Relaxed structures: Ti3MoCu2

Films of Ti3MoCu2 were cut with (110) or (101) faces. Each has the bulk's composition, and bare surfaces. Indices refer to the conventional cell of the ordered crystal (P4/mmm). On the cubic axes of the simpler crystal in which Cu and Mo aren't told apart, (110) is of the type {110} and (101) is of the type {310}. The in-plane lattice was held at the bulk's, and all atoms relaxed.

The (101) surface of Ti3MoCu2 (P4/mmm), 11.8 Å film, relaxed in r2SCAN:
24
Lattice="9.4071 0 0 0 3.1667 0 0 0 23.9067" pbc="T T F"
Cu 0.677 1.583 6.65
Ti 5.265 0 6.776
Mo 3.434 1.583 7.403
Ti 8.14 0 7.574
Ti 1.619 0 8.468
Cu 6.332 1.583 8.595
Ti 4.374 0 9.55
Cu 9.039 1.583 9.502
Mo 2.534 1.583 10.432
Ti 7.22 0 10.506
Ti 0.649 0 11.438
Cu 5.353 1.583 11.491
Cu 8.094 1.583 12.415
Ti 3.391 0 12.469
Ti 6.228 0 13.401
Mo 1.506 1.583 13.475
Ti 9.074 0 14.357
Cu 4.408 1.583 14.404
Cu 7.116 1.583 15.311
Ti 2.421 0 15.438
Ti 5.308 0 16.333
Mo 0.607 1.583 16.503
Ti 8.183 0 17.131
Cu 3.364 1.583 17.257

The (101) surface of Ti3MoCu2 (P4/mmm), 11.8 Å film, relaxed in PBEsol:
24
Lattice="9.3144 0 0 0 3.1463 0 0 0 23.9067" pbc="T T F"
Cu 0.707 1.573 6.67
Ti 5.243 0 6.797
Mo 3.434 1.573 7.449
Ti 8.084 0 7.584
Ti 1.618 0 8.49
Cu 6.281 1.573 8.609
Cu 8.962 1.573 9.502
Ti 4.342 0 9.565
Mo 2.515 1.573 10.446
Ti 7.157 0 10.508
Ti 0.643 0 11.436
Cu 5.31 1.573 11.496
Cu 8.005 1.573 12.411
Ti 3.357 0 12.471
Ti 6.158 0 13.399
Mo 1.486 1.573 13.461
Ti 8.973 0 14.342
Cu 4.353 1.573 14.404
Cu 7.034 1.573 15.298
Ti 2.382 0 15.417
Ti 5.231 0 16.323
Mo 0.566 1.573 16.457
Ti 8.072 0 17.11
Cu 3.294 1.573 17.237

The (101) surface of Ti3MoCu2 (P4/mmm), 11.8 Å film, relaxed in r2SCAN+SOC:
24
Lattice="9.4151 0 0 0 3.1655 0 0 0 23.9067" pbc="T T F"
Cu 0.674 1.583 6.65
Ti 5.266 0 6.77
Mo 3.436 1.583 7.404
Ti 8.145 0 7.576
Ti 1.619 0 8.468
Cu 6.332 1.583 8.591
Ti 4.377 0 9.549
Cu 9.048 1.583 9.506
Mo 2.535 1.583 10.432
Ti 7.223 0 10.505
Ti 0.649 0 11.438
Cu 5.354 1.583 11.492
Cu 8.105 1.583 12.414
Ti 3.395 0 12.469
Ti 6.236 0 13.401
Mo 1.508 1.583 13.475
Ti 9.082 0 14.358
Cu 4.411 1.583 14.401
Cu 7.127 1.583 15.316
Ti 2.425 0 15.439
Ti 5.314 0 16.331
Mo 0.608 1.583 16.503
Ti 8.192 0 17.136
Cu 3.37 1.583 17.257
